Computed properties of HfTi3Si8 (C222)

This crystal was modelled from TiSi2 (Fddd) by replacing 25% of the Ti by Hf in an ordered pattern.

How was it computed?
The geometry is from PBE (Quantum ESPRESSO, 80 Ry cutoff) under symmetry constraints. Values from the machine-learned potential PET-OMat-S follow a separate relaxation.

Computing times, on virtual CPUs of a shared server
Method | k-points | One run
PBE (Quantum ESPRESSO) | 6×5×5 | 3.6 min on 8 CPUs
PET-OMat-S | n/a | under 1 s on 1 CPU
One run is the wall time to compute the 12-atom cell from scratch, at fixed geometry with those k-points, plus any analysis of its bands, orbitals and charges, which differs between methods.

The density of states is a broadened average over interpolated bands, and can be 20% or more from the value at the Fermi level itself.

Where are the atoms?
data_HfTi3Si8
_symmetry_space_group_name_H-M 'C222'
_symmetry_Int_Tables_number 21
_cell_length_a 8.372
_cell_length_b 8.663
_cell_length_c 4.871
_cell_angle_alpha 90
_cell_angle_beta 90
_cell_angle_gamma 90
loop_
_atom_site_label
_atom_site_fract_x
_atom_site_fract_y
_atom_site_fract_z
Si1 0.3429 0 0.5
Si2 0.1676 0 0
Si3 0.0898 0.2549 0.2436
Hf1 0 0 0.5
Ti1 0 0.5 0
Ti2 0.25 0.25 0.7482

What is known of its stability?
At 0 K, PET-OMat-S finds no imaginary vibration in a supercell of 24 atoms. Its PBE energy of mixing from TiSi2 and HfSi2 in the Fddd structure is +14 meV/atom.

What does the calculation predict?
Property | Method and value
Formation energy (eV/atom) | PBE gives −0.534, PET-OMat-S gives −0.517
Volume per atom (Å³) | PBE gives 14.72, PET-OMat-S gives 14.70
Bulk modulus (GPa) | PET-OMat-S gives 135
Density of states within 0.4 eV of E_F (states/eV per atom) | PBE gives 0.35

It has no band gap in PBE.